Crystal record: TaNbGe4 (P2)

This crystal was built from TaNbSi4 (P2; itself made from TaSi2 by substitution) by replacing Si by Ge.

Method
The geometry is from PBEsol (GPAW, 450 eV cutoff) under symmetry constraints. Values from the machine-learned potential PET-MAD-S 1.6 follow a separate relaxation.

Computing times, on virtual CPUs of a shared server
Method | k-points | One run
PBEsol (GPAW) | 6×4×5 | 2.3 min on 8 CPUs
SCAN (VASP) | 6×4×5 | not given
PET-MAD-S 1.6 | n/a | under 1 s on 1 CPU
One run is the wall time to compute the 18-atom cell from scratch, at fixed geometry with those k-points, plus any analysis of its bands, orbitals and charges, which differs between methods.

The density of states is a broadened average over interpolated bands, and can be 20% or more from the value at the Fermi level itself.

Structure
The crystal is monoclinic, P2 (No. 3), with a = 4.942 Å, b = 8.554 Å, c = 6.746 Å, β = 90.0°. Its sites are Ge 2e (0.254, 0.583, 0.667), 2e (0.246, 0.918, 0.667), 1c (1/2, 0.665, 0), 1a (0, 0.836, 0), 2e (0.246, 0.081, 0.333), 2e (0.255, 0.418, 0.333), 1a (0, 0.163, 0), 1c (1/2, 0.336, 0); Nb 1c (1/2, 0.001, 0), 2e (0.249, 0.750, 0.333); Ta 1a (0, 0.499, 0), 2e (0.249, 0.250, 0.666).

Stability
At 0 K, PET-MAD-S 1.6 finds no imaginary vibration in a supercell of 72 atoms.

Properties
Formation energy (eV/atom): PBEsol gives −0.397, PET-MAD-S 1.6 gives −0.261
Volume per atom (Å³): PBEsol gives 15.84, PET-MAD-S 1.6 gives 16.03
Bulk modulus (GPa): PET-MAD-S 1.6 gives 139
Density of states within 0.4 eV of E_F (states/eV per atom): PBEsol gives 0.33

It has no band gap in PBEsol, and the states at the Fermi level are mainly Nb d and Ta d.